Crystal record: Rb2Pb2STe2 (C2/m)

Rb2Pb2STe2 was built from Cs2Pb2STe2 (C2/m) by replacing Cs by Rb.

Method
Our DFT code relaxed the cell in r2SCAN, with our DFT code's soft PAW datasets, plane waves to 500 eV, Gaussian smearing of 0.02 eV. That geometry also served for the hybrid HSE06 (VASP). A copy was also relaxed with PBEsol (our DFT code).

Computing times, on virtual CPUs of a shared AMD EPYC server
Method | k-points | One run
r2SCAN (our DFT code) | 6×6×4 | 1.8 min on 1 CPU
PBEsol (our DFT code) | 6×6×4 | 73 s on 1 CPU
HSE06 (VASP) | 3×3×2 | not given
PBE0 (our DFT code) | 3×3×2 | 84 s on 1 CPU
One run is the wall time to compute the 7-atom cell from scratch, at fixed geometry with those k-points, plus any analysis of its bands, orbitals and charges, which differs between methods.

Spin-orbit coupling is left out of the properties listed below, though the crystal holds Pb and Te. The formation energy's elemental references include the S8 molecule.

Structure
The crystal is monoclinic (C2/m). Its primitive cell in POSCAR format:
Rb2Pb2STe2
1.0
8.1598 -2.4755 0.2438
8.1598 2.4755 0.2438
-4.5598 0 7.0861
S Te Rb Pb
1 2 2 2
Direct
0 0 0
0.1636 0.1636 0.7116
0.8364 0.8364 0.2884
0.4599 0.4599 0.696
0.5401 0.5401 0.304
0.1901 0.1901 0.0993
0.8099 0.8099 0.9007

Stability
At 0 K, r2SCAN finds no imaginary vibration at the zone centre.

Properties
Band gap (eV): r2SCAN gives 1.27, HSE06 gives 1.49, PBEsol gives 0.93
Formation energy (eV/atom): r2SCAN gives −0.831, PBEsol gives −0.643
Volume per atom (Å³): r2SCAN gives 41.68, PBEsol gives 40.20
Bulk modulus (GPa): PBEsol gives 16
Harmonic-mean electron mass (m_e): r2SCAN gives 0.606
Harmonic-mean hole mass (m_e): r2SCAN gives 0.54, PBEsol gives 0.48

In r2SCAN the gap is indirect; the conduction edge is mainly Pb p. PBE0 typically makes a semiconductor's gap 0.5 eV too wide. The hybrid PBE0 in our DFT code disagrees on the band gap, giving 2.05 eV.